Orthorhombic SrAu2PdGe from first principles

SrAu2PdGe was built from SrAu2AgGe (Imm2) by replacing Ag by Pd.

How was it computed?
Structure relaxed by r2SCAN in a DFT program. Relaxed separately: PBEsol.

Computing times, on virtual CPUs of a shared AMD EPYC server
Method | k-points | One run
r2SCAN | 8×8×8 | 1.7 min on 1 CPU
PBEsol | 8×8×8 | 62 s on 1 CPU
r2SCAN+SOC | 8×8×8 | 1.8 min on 2 CPUs
HSE06 | 7×7×7 | 1.7 min on 4 CPUs
One run is the wall time to compute the 5-atom cell from scratch, at fixed geometry with those k-points, plus any analysis of its bands, orbitals and charges, which differs between methods.

The plasma energy is the unscreened one, from the bands' slopes on the Fermi surface, which was sampled on a fine grid of its own, and not on the k-mesh. It is not the plasmon's energy, which is shifted by transitions between bands. Among metals that have been measured, Drude fits to optical data mostly come within 10% of such values for simple and noble metals. They are up to about 40% lower for transition metals and their compounds, and lower still for strongly correlated ones. The mean over directions is a root mean square. Spin-orbit coupling can matter with Au: in tests on metals with 5d elements, it lowered the plasma energy by 5% typically and 17% at most. The resistivity is only the part that phonons cause in a perfect, ordered crystal, by the Boltzmann equation with harmonic phonons and no thermal expansion. In tests, half of 74 compounds measured 1.1 to 2 times r2SCAN's value, or 1.2 to 2.1 times PBEsol's, in part from their defects. A quarter measured more, carbides often several times as much, and a few about a third less than was computed. Spin-orbit coupling is left out, and can matter with Au: in tests with Ta, W, Re, Ir and Pt, leaving it out put the resistivity 4 to 36% low. The mean over directions is the inverse of the mean conductivity, and is near a polycrystal's value.

Where are the atoms?
Orthorhombic, Imm2 (No. 44), with a = 4.253 Å, b = 4.458 Å, c = 11.111 Å
Ge 2a (0, 0, 0.3682)
Sr 2a (0, 0, 0.9988)
Pd 2b (1/2, 0, 0.2530)
Au 2a (0, 0, 0.5946), 2b (0, 1/2, 0.2588)

What does the calculation predict?
Property | Method and value
Formation energy (eV/atom) | r2SCAN gives −0.592, PBEsol gives −0.559
Volume per atom (Å³) | r2SCAN gives 21.07, PBEsol gives 20.39
Resistivity from phonons at 300 K (mean over directions), in μΩ cm | r2SCAN gives 32.0, PBEsol gives 21.0
Drude plasma energy (mean over directions), in eV | r2SCAN gives 5.03, PBEsol gives 4.82

It has no band gap in r2SCAN. It has none in HSE06 either.

What is known of its stability?
At 0 K, r2SCAN finds no imaginary vibration in a supercell of 135 atoms, though the machine-learned potential PET-MAD-S 1.6 finds it unstable, with imaginary vibration in a supercell of 80 atoms (down to 31i cm⁻¹).